Computed properties of TaZnGe2 (P4/mmm)

TaZnGe2 was built from TaZnAl2 (P4/mmm) by replacing Al by Ge.

Method
The geometry is from r2SCAN (our DFT code, 500 eV cutoff) under symmetry constraints. Values from PBEsol (our DFT code) follow a separate relaxation.

Computing times, on virtual CPUs of a shared AMD EPYC server
Method | k-points | One run
r2SCAN (our DFT code) | 10×10×10 | 37 s on 1 CPU
PBEsol (our DFT code) | 10×10×10 | 25 s on 1 CPU
r2SCAN+rVV10 (VASP) | 10×10×10 | not given
MS1 (VASP) | 10×10×10 | not given
HSE06 (our DFT code) | 8×8×8 | 35 s on 4 CPUs
One run is the wall time to compute the 4-atom cell from scratch, at fixed geometry with those k-points, plus any analysis of its bands, orbitals and charges, which differs between methods.

The cell's proportions changed by 61% as it relaxed. A machine-learned potential finds that this structure, once disturbed, distorts and gains at least 41 meV per atom. The plasma energy is the unscreened one, from the bands' slopes on the Fermi surface, which was sampled on a fine grid of its own, and not on the k-mesh. It is not the plasmon's energy, which is shifted by transitions between bands. Among metals that have been measured, Drude fits to optical data mostly come within 10% of such values for simple and noble metals. They are up to about 40% lower for transition metals and their compounds, and lower still for strongly correlated ones. The mean over directions is a root mean square. Spin-orbit coupling can matter with Ta: in tests on metals with 5d elements, it lowered the plasma energy by 5% typically and 17% at most. The product ρλ of resistivity and mean free path follows from the Fermi surface alone, which was sampled on a fine grid of its own, and not on the k-mesh. It assumes one mean free path λ for all electrons, and gives neither ρ nor λ by itself. The smaller it is, the less resistivity a thin film's or wire's surfaces add. As a guide to real films it is rough: among metals that have been measured, fits to resistivity against thickness match it for some, and are larger for most, at times tenfold. The mean over directions is a harmonic one. Spin-orbit coupling can matter with Ta: in tests on W and Pt, it raised ρλ by 10 to 25%.

Structure
Tetragonal, P4/mmm (No. 123), with a = 4.777 Å, c = 2.869 Å
Ge 2e (0, 1/2, 1/2)
Zn 1c (1/2, 1/2, 0)
Ta 1a (0, 0, 0)

Stability
At 0 K, PBEsol finds it unstable, with imaginary vibration at the zone centre (down to 69i cm⁻¹). In r2SCAN it is unstable against its elements.

Properties
Property | Method and value
Formation energy (eV/atom) | r2SCAN gives 0.189, PBEsol gives 0.064
Volume per atom (Å³) | r2SCAN gives 16.36, PBEsol gives 16.13
Drude plasma energy (mean over directions), in eV | r2SCAN gives 7.65, PBEsol gives 7.23
Resistivity times mean free path, ρλ (mean over directions), in 10⁻¹⁶ Ω m² | r2SCAN gives 8.22, PBEsol gives 8.60

It has no band gap in r2SCAN. It has none in HSE06 either.